Relaxed structures: CoPtCu2

Films of CoPtCu2 with (100) faces were cut to different thicknesses. Each has the bulk's composition, and bare surfaces. Indices refer to the conventional cell of the ordered crystal (I4/mmm). On the tetragonal axes of the simpler crystal in which Co and Pt aren't told apart, (100) is of the type {110}. The in-plane lattice was held at the bulk's, and all atoms relaxed.

CoPtCu2 (I4/mmm), spin-polarized, relaxed in PBEsol (GPAW):
{"group": "I4/mmm", "cell": {"a": 3.657, "c": 7.342}, "sites": [["Co", "2b", 0, 0, 0.5], ["Cu", "4d", 0, 0.5, 0.25], ["Pt", "2a", 0, 0, 0]]}

The (100) surface of CoPtCu2 (I4/mmm), 3.6 Å film, spin-polarized, relaxed in r2SCAN (VASP):
8
Lattice="7.5923 0 0 0 3.6473 0 0 0 14.8228" pbc="T T F"
Cu 1.946 0 6.526
Cu 5.647 0 6.526
Co 0 1.824 6.528
Pt 3.796 1.824 6.619
Pt 0 0 8.203
Co 3.796 0 8.295
Cu 1.85 1.824 8.297
Cu 5.742 1.824 8.297

The (100) surface of CoPtCu2 (I4/mmm), 3.6 Å film, spin-polarized, relaxed in PBEsol (GPAW):
8
Lattice="7.342 0 0 0 3.6566 0 0 0 14.8228" pbc="T T F"
Cu 1.817 0 6.504
Cu 5.525 0 6.504
Pt 3.671 1.828 6.529
Co 0 1.828 6.653
Co 3.671 0 8.17
Pt 0 0 8.294
Cu 1.854 1.828 8.318
Cu 5.488 1.828 8.318

The (100) surface of CoPtCu2 (I4/mmm), 5.5 Å film, spin-polarized, relaxed in r2SCAN (VASP):
12
Lattice="7.5923 0 0 0 3.6473 0 0 0 16.6456" pbc="T T F"
Co 0 1.824 6.51
Pt 3.796 1.824 6.523
Cu 1.903 0 6.553
Cu 5.689 0 6.553
Pt 0 0 8.323
Co 3.796 0 8.323
Cu 1.9 1.824 8.323
Cu 5.693 1.824 8.323
Cu 1.903 0 10.092
Cu 5.689 0 10.092
Co 0 1.824 10.136
Pt 3.796 1.824 10.122

The (100) surface of CoPtCu2 (I4/mmm), 5.5 Å film, spin-polarized, relaxed in PBEsol (GPAW):
12
Lattice="7.342 0 0 0 3.6566 0 0 0 16.6456" pbc="T T F"
Cu 1.833 0 6.533
Cu 5.509 0 6.533
Pt 3.671 1.828 6.515
Co 0 1.828 6.583
Pt 0 0 8.323
Co 3.671 0 8.323
Cu 1.848 1.828 8.323
Cu 5.494 1.828 8.323
Cu 1.833 0 10.112
Cu 5.509 0 10.112
Co 0 1.828 10.062
Pt 3.671 1.828 10.13

The (100) surface of CoPtCu2 (I4/mmm), 7.3 Å film, spin-polarized, relaxed in r2SCAN (VASP):
16
Lattice="7.5923 0 0 0 3.6473 0 0 0 18.4683" pbc="T T F"
Cu 1.909 0 6.522
Cu 5.683 0 6.522
Co 0 1.824 6.54
Pt 3.796 1.824 6.519
Pt 0 0 8.297
Co 3.796 0 8.279
Cu 1.9 1.824 8.316
Cu 5.692 1.824 8.316
Cu 1.896 0 10.152
Cu 5.696 0 10.152
Co 0 1.824 10.189
Pt 3.796 1.824 10.171
Pt 0 0 11.949
Co 3.796 0 11.928
Cu 1.887 1.824 11.946
Cu 5.706 1.824 11.946

The (100) surface of CoPtCu2 (I4/mmm), 7.3 Å film, spin-polarized, relaxed in PBEsol (GPAW):
16
Lattice="7.342 0 0 0 3.6566 0 0 0 18.4683" pbc="T T F"
Cu 1.836 0 6.516
Cu 5.506 0 6.516
Pt 3.671 1.828 6.515
Co 0 1.828 6.598
Pt 0 0 8.303
Co 3.671 0 8.277
Cu 1.843 1.828 8.329
Cu 5.499 1.828 8.329
Cu 1.828 0 10.139
Cu 5.514 0 10.139
Co 0 1.828 10.192
Pt 3.671 1.828 10.165
Co 3.671 0 11.87
Pt 0 0 11.953
Cu 1.835 1.828 11.952
Cu 5.507 1.828 11.952
